Relaxed structures: KYC4

Films of KYC4 with (010) faces were cut to different thicknesses. Each has the bulk's composition, and bare surfaces. Indices refer to the conventional cell of the ordered crystal (C2/m). The in-plane lattice was held at the bulk's, and all atoms relaxed.

The (010) surface of KYC4 (C2/m), 3.9 Å film, relaxed in PBE (GPAW):
12
Lattice="7.5855 -0.0135 0 -3.5022 7.5335 0 0 0 14.9311" pbc="T T F"
C 1.065 1.684 6.397
C 0.107 2.506 6.407
C 3.977 5.014 6.407
C 3.018 5.836 6.397
K 3.793 -0.007 6.512
Y -1.751 3.767 7.322
Y 0 0 7.609
K 2.042 3.76 8.419
C 5.728 1.247 8.524
C 4.769 2.069 8.534
C -0.686 5.451 8.534
C -1.644 6.273 8.524

The (010) surface of KYC4 (C2/m), 5.8 Å film, relaxed in PBE (GPAW):
18
Lattice="7.5855 -0.0135 0 -3.5022 7.5335 0 0 0 16.8623" pbc="T T F"
C 0.018 2.462 5.979
C 4.066 5.058 5.979
K 3.793 -0.007 6.309
C 0.672 1.612 6.649
C 3.411 5.908 6.649
Y -1.751 3.767 6.695
Y 0 0 8.431
C 5.457 1.4 8.431
C 4.747 2.446 8.431
K 2.042 3.76 8.431
C -0.664 5.074 8.431
C -1.373 6.12 8.431
C 0.672 1.612 10.213
Y -1.751 3.767 10.167
C 3.411 5.908 10.213
K 3.793 -0.007 10.553
C 0.018 2.462 10.883
C 4.066 5.058 10.883

The (010) surface of KYC4 (C2/m), 7.7 Å film, relaxed in PBE (GPAW):
24
Lattice="7.5855 -0.0135 0 -3.5022 7.5335 0 0 0 18.7934" pbc="T T F"
K 3.793 -0.007 6.199
C 0.095 2.52 6.273
C 3.989 5 6.273
C 0.978 1.624 6.388
C 3.106 5.896 6.388
Y -1.751 3.767 7.115
Y 0 0 7.863
C 5.454 1.408 8.243
C -1.37 6.112 8.243
K 2.042 3.76 8.316
C 4.937 2.377 8.865
C -0.854 5.143 8.865
C 0.897 1.377 9.928
C 3.186 6.143 9.928
K 3.793 -0.007 10.477
C 0.381 2.345 10.55
C 3.703 5.175 10.55
Y -1.751 3.767 10.931
Y 0 0 11.678
C 4.857 2.129 12.405
C -0.774 5.391 12.405
C 5.74 1.234 12.521
C -1.657 6.286 12.521
K 2.042 3.76 12.595

The (010) surface of KYC4 (C2/m), 9.7 Å film, relaxed in PBE (GPAW):
30
Lattice="7.5855 -0.0135 0 -3.5022 7.5335 0 0 0 20.7246" pbc="T T F"
C 0.056 2.411 6.108
C 4.027 5.109 6.108
K 3.793 -0.007 6.338
C 0.839 1.561 6.62
C 3.244 5.959 6.62
Y -1.751 3.767 6.777
Y 0 0 8.312
K 2.042 3.76 8.289
C 5.516 1.46 8.35
C -1.432 6.06 8.35
C 4.756 2.462 8.467
C -0.673 5.058 8.467
K 3.793 -0.007 10.362
C 1.013 1.255 10.362
C 0.207 2.225 10.362
Y -1.751 3.767 10.362
C 3.877 5.295 10.362
C 3.07 6.265 10.362
C 4.756 2.462 12.257
C -0.673 5.058 12.257
Y 0 0 12.412
C 5.516 1.46 12.374
K 2.042 3.76 12.436
C -1.432 6.06 12.374
Y -1.751 3.767 13.947
C 0.839 1.561 14.104
C 3.244 5.959 14.104
K 3.793 -0.007 14.386
C 0.056 2.411 14.616
C 4.027 5.109 14.616
